CoAsO4 (C2/m)

The starting structure is a calculated one from the Alexandria database (agm005754497).

We optimised the atoms and lattice with plane-wave HSE06+D3 in VASP, keeping the symmetry. We then ran rVV10+U (VASP; U = 3.32 eV on Co d) on the result. For comparison we relaxed it with r2SCAN+D3(BJ) (our DFT code).

Computing times, on virtual CPUs of a shared AMD EPYC server
Method | k-points | One run
HSE06+D3 (VASP) | 5×3×5 | not given
r2SCAN+D3(BJ) (our DFT code) | 8×6×8 | 60 s on 1 CPU
rVV10+U (VASP) | 8×6×8 | not given
r2SCAN (VASP) | 8×6×8 | not given
TASK (VASP) | 8×6×8 | not given
sX-LDA (VASP) | 5×3×5 | not given
One run is the wall time to compute the 6-atom cell from scratch, at fixed geometry with those k-points, plus any analysis of its bands, orbitals and charges, which differs between methods. Semilocal runs correct the energies, forces and stresses of HSE06+D3 (VASP) and sX-LDA (VASP) for a coarse k-mesh, and a single run's time leaves them out.

The properties listed below are for a state with no moment on Co. HSE06+D3 (VASP): In tests on layered crystals, this functional mostly had a layer's own lattice within 1%, but put the layers 2 to 3% too far apart. The HSE06+D3 k-mesh is coarse, which can put its gap about 0.05 eV off.

data_CoAsO4
_symmetry_space_group_name_H-M 'C2/m'
_symmetry_Int_Tables_number 12
_cell_length_a 10.375
_cell_length_b 2.813
_cell_length_c 4.826
_cell_angle_alpha 90
_cell_angle_beta 117.08
_cell_angle_gamma 90
loop_
_atom_site_label
_atom_site_fract_x
_atom_site_fract_y
_atom_site_fract_z
O1 0.1051 0 0.7634
O2 0.5988 0 0.2769
Co1 0 0 0
As1 0 0.5 0.5

Co has 6 O at 1.89 to 1.90 Å; As has 6 O at 1.79 to 1.88 Å.

At 0 K, rVV10 in our DFT code finds no imaginary vibration at the zone centre.

Property | Method and value
Band gap (eV) | HSE06+D3 gives 4.23, r2SCAN+D3(BJ) gives 1.93, rVV10+U gives 2.37
Formation energy (eV/atom) | r2SCAN+D3(BJ) gives −1.280
Volume per atom (Å³) | HSE06+D3 gives 10.45, r2SCAN+D3(BJ) gives 10.29
Harmonic-mean electron mass (m_e) | HSE06+D3 gives 1.097, r2SCAN+D3(BJ) gives 1.120, rVV10+U gives 1.062

In HSE06+D3 the gap is indirect; the valence edge is mainly Co d and O p. The hybrid sX-LDA in the program VASP disagrees on the harmonic-mean electron mass, giving 0.527 m_e. PBEsol+DMFT in the program w2dynamics has no result, as its Monte Carlo chains stayed in different states.